Relaxed structures: Ti2CuAl

A uniaxial stress strained Ti2CuAl along [100]. Positive strain is tensile. Indices refer to the conventional cell of the ordered crystal (Cmmm). On the tetragonal axes of the simpler crystal in which Al and Cu aren't told apart, [100] is of the type <100>. The atoms and the rest of the lattice relaxed, so that the only stress is the imposed one.

Ti2CuAl (Cmmm), relaxed in r2SCAN (VASP):
{"group": "Cmmm", "cell": {"a": 5.399, "b": 7.721, "c": 2.894}, "sites": [["Al", "2a", 0, 0, 0], ["Cu", "2b", 0, 0.5, 0], ["Ti", "4f", 0.25, 0.25, 0.5]]}

Ti2CuAl (Cmmm), relaxed in PBE (SIESTA):
{"group": "Cmmm", "cell": {"a": 5.463, "b": 7.798, "c": 2.886}, "sites": [["Al", "2a", 0, 0, 0], ["Cu", "2b", 0, 0.5, 0], ["Ti", "4f", 0.25, 0.25, 0.5]]}

Ti2CuAl (Cmmm), +1.2% uniaxial strain along [100], relaxed in r2SCAN (VASP):
{"group": "Cmmm", "cell": {"a": 5.464, "b": 7.691, "c": 2.884}, "sites": [["Al", "2a", 0, 0, 0], ["Cu", "2b", 0, 0.5, 0], ["Ti", "4f", 0.25, 0.25, 0.5]]}

Ti2CuAl (Cmmm), +1.2% uniaxial strain along [100], relaxed in PBEsol (GPAW):
{"group": "Cmmm", "cell": {"a": 5.407, "b": 7.682, "c": 2.855}, "sites": [["Al", "2a", 0, 0, 0], ["Cu", "2b", 0, 0.5, 0], ["Ti", "4f", 0.25, 0.25, 0.5]]}

Ti2CuAl (Cmmm), +1.2% uniaxial strain along [100], relaxed in PBE (SIESTA):
{"group": "Cmmm", "cell": {"a": 5.529, "b": 7.764, "c": 2.872}, "sites": [["Al", "2a", 0, 0, 0], ["Cu", "2b", 0, 0.5, 0], ["Ti", "4f", 0.25, 0.25, 0.5]]}

Ti2CuAl (Cmmm), +2.4% uniaxial strain along [100], relaxed in r2SCAN (VASP):
{"group": "Cmmm", "cell": {"a": 5.529, "b": 7.658, "c": 2.868}, "sites": [["Al", "2a", 0, 0, 0], ["Cu", "2b", 0, 0.5, 0], ["Ti", "4f", 0.25, 0.25, 0.5]]}

Ti2CuAl (Cmmm), +2.4% uniaxial strain along [100], relaxed in PBEsol (GPAW):
{"group": "Cmmm", "cell": {"a": 5.471, "b": 7.651, "c": 2.84}, "sites": [["Al", "2a", 0, 0, 0], ["Cu", "2b", 0, 0.5, 0], ["Ti", "4f", 0.25, 0.25, 0.5]]}

Ti2CuAl (Cmmm), +2.4% uniaxial strain along [100], relaxed in PBE (SIESTA):
{"group": "Cmmm", "cell": {"a": 5.595, "b": 7.741, "c": 2.855}, "sites": [["Al", "2a", 0, 0, 0], ["Cu", "2b", 0, 0.5, 0], ["Ti", "4f", 0.25, 0.25, 0.5]]}

Ti2CuAl (Cmmm), +3.6% uniaxial strain along [100], relaxed in r2SCAN (VASP):
{"group": "Cmmm", "cell": {"a": 5.594, "b": 7.638, "c": 2.85}, "sites": [["Al", "2a", 0, 0, 0], ["Cu", "2b", 0, 0.5, 0], ["Ti", "4f", 0.25, 0.25, 0.5]]}

Ti2CuAl (Cmmm), +3.6% uniaxial strain along [100], relaxed in PBEsol (GPAW):
{"group": "Cmmm", "cell": {"a": 5.535, "b": 7.63, "c": 2.822}, "sites": [["Al", "2a", 0, 0, 0], ["Cu", "2b", 0, 0.5, 0], ["Ti", "4f", 0.25, 0.25, 0.5]]}

Ti2CuAl (Cmmm), +3.6% uniaxial strain along [100], relaxed in PBE (SIESTA):
{"group": "Cmmm", "cell": {"a": 5.66, "b": 7.723, "c": 2.836}, "sites": [["Al", "2a", 0, 0, 0], ["Cu", "2b", 0, 0.5, 0], ["Ti", "4f", 0.25, 0.25, 0.5]]}

Ti2CuAl (Cmmm), +3.6% uniaxial strain along [100], other dimensions held, relaxed in r2SCAN (VASP):
{"group": "Cmmm", "cell": {"a": 5.594, "b": 7.721, "c": 2.894}, "sites": [["Al", "2a", 0, 0, 0], ["Cu", "2b", 0, 0.5, 0], ["Ti", "4f", 0.25, 0.25, 0.5]]}

Ti2CuAl (Cmmm), +3.6% uniaxial strain along [100], other dimensions held, relaxed in PBEsol (GPAW):
{"group": "Cmmm", "cell": {"a": 5.535, "b": 7.724, "c": 2.867}, "sites": [["Al", "2a", 0, 0, 0], ["Cu", "2b", 0, 0.5, 0], ["Ti", "4f", 0.25, 0.25, 0.5]]}

Ti2CuAl (Cmmm), +3.6% uniaxial strain along [100], other dimensions held, relaxed in PBE (SIESTA):
{"group": "Cmmm", "cell": {"a": 5.66, "b": 7.798, "c": 2.886}, "sites": [["Al", "2a", 0, 0, 0], ["Cu", "2b", 0, 0.5, 0], ["Ti", "4f", 0.25, 0.25, 0.5]]}
